Computed properties of Ti2AuNiCu2In2 (P-4m2)

Ti2AuNiCu2In2 was built from Zr2PdNiCu2In2 (P-4m2) by replacing Pd by Au, then replacing Zr by Ti.

Method
r2SCAN: meta-GGA DFT, gave the structure
HSE06: hybrid DFT, relaxed for itself
PBEsol: plane-wave DFT, relaxed for itself

Computing times, on virtual CPUs of a shared AMD EPYC server
Method | k-points | One run
r2SCAN | 9×9×6 | 1.9 min on 1 CPU
PBEsol | 9×9×6 | 74 s on 1 CPU
r2SCAN+rVV10 | 9×9×6 | 72 s on 1 CPU
HSE06 | 7×7×5 | 63 s on 6 CPUs
HSE12s+SOC | 7×7×5 | 3.6 min on 16 CPUs
One run is the wall time to compute the 8-atom cell from scratch, at fixed geometry with those k-points, plus any analysis of its bands, orbitals and charges, which differs between methods.

The properties listed below are for a state with no moment on Ni. HSE06 tends to make a metal's bands too wide and its moments too large, so a GGA is often nearer to measurement. The density of states is a broadened average over interpolated bands, and can be 20% or more from the value at the Fermi level itself.

Structure
{"space_group": "P-4m2 (No. 115)", "abc_angstrom": [4.365, 4.365, 6.49], "angles": [90, 90, 90], "sites": [["Ni", "1a", 0, 0, 0], ["Cu", "1b", 0.5, 0.5, 0], ["Cu", "1d", 0, 0, 0.5], ["Ti", "2g", 0, 0.5, 0.2336], ["Au", "1c", 0.5, 0.5, 0.5], ["In", "2g", 0.5, 0, 0.2348]]}

Properties
Formation energy (eV/atom): r2SCAN gives −0.268, HSE06 gives −0.273, PBEsol gives −0.265
Volume per atom (Å³): r2SCAN gives 15.46, HSE06 gives 15.51, PBEsol gives 15.19
Bulk modulus (GPa): r2SCAN gives 143, HSE06 gives 140, PBEsol gives 147
Density of states at E_F (states/eV per atom): r2SCAN gives 0.31, HSE06 gives 0.24, PBEsol gives 0.33
Shear modulus (GPa): r2SCAN gives 46, PBEsol gives 45
Debye temperature from elasticity (K): r2SCAN gives 294, PBEsol gives 291

It has no band gap in r2SCAN. It has none in HSE06 or HSE12s+SOC either.

Stability
At 0 K, PBEsol finds no imaginary vibration at the zone centre, though the machine-learned potential SevenNet-l3i5 finds a vibration that is very soft or unstable.